Tetragonal Cu3AuLi16 from first principles

Cu3AuLi16 was built from AuAg4 (I4/m) by replacing Ag by Li, then replacing 75% of the Au by Cu in an ordered pattern.

Method
Our DFT code relaxed the cell in r2SCAN, with our DFT code's soft PAW datasets, plane waves to 500 eV, Gaussian smearing of 0.1 eV. A copy was also relaxed with PBEsol (our DFT code) and the machine-learned potential MACE-MPA-0.

Computing times, on virtual CPUs of a shared AMD EPYC server
Method | k-points | One run
r2SCAN (our DFT code) | 5×5×5 | 68 s on 1 CPU
r2SCAN (GPAW) | 5×5×5 | not given
PBEsol (our DFT code) | 5×5×5 | 59 s on 1 CPU
r2SCAN+SOC (our DFT code) | 5×5×5 | 1.8 min on 2 CPUs
HSE06 (our DFT code) | 5×5×5 | 72 s on 8 CPUs
HSEsol+SOC (our DFT code) | 5×5×5 | 12 min on 16 CPUs
MACE-MPA-0 | n/a | under 1 s on 1 CPU
One run is the wall time to compute the 20-atom cell from scratch, at fixed geometry with those k-points, plus any analysis of its bands, orbitals and charges, which differs between methods.

The density of states is a broadened average over interpolated bands, and can be 20% or more from the value at the Fermi level itself.

Structure
data_Cu3AuLi16
_symmetry_space_group_name_H-M 'I4/m'
_symmetry_Int_Tables_number 87
_cell_length_a 8.823
_cell_length_b 8.823
_cell_length_c 8.198
_cell_angle_alpha 90
_cell_angle_beta 90
_cell_angle_gamma 90
loop_
_atom_site_label
_atom_site_fract_x
_atom_site_fract_y
_atom_site_fract_z
Li1 0.198 0.0891 0.2492
Li2 0.4107 0.1984 0
Li3 0.0903 0.3006 0
Cu1 0 0.5 0.25
Cu2 0 0 0.5
Au1 0 0 0

Properties
Method | Formation energy (eV/atom) | Volume per atom (Å³) | Bulk modulus (GPa) | Density of states within 0.4 eV of E_F (states/eV per atom)
r2SCAN | −0.043 | 15.96 | n/a | 0.35
PBEsol | −0.044 | 15.53 | n/a | 0.38
MACE-MPA-0 | −0.076 | 16.38 | 23 | n/a

It has no band gap in r2SCAN. It has none in HSE06 or HSEsol+SOC either.

Stability
At 0 K, MACE-MPA-0 finds no imaginary vibration at the zone centre.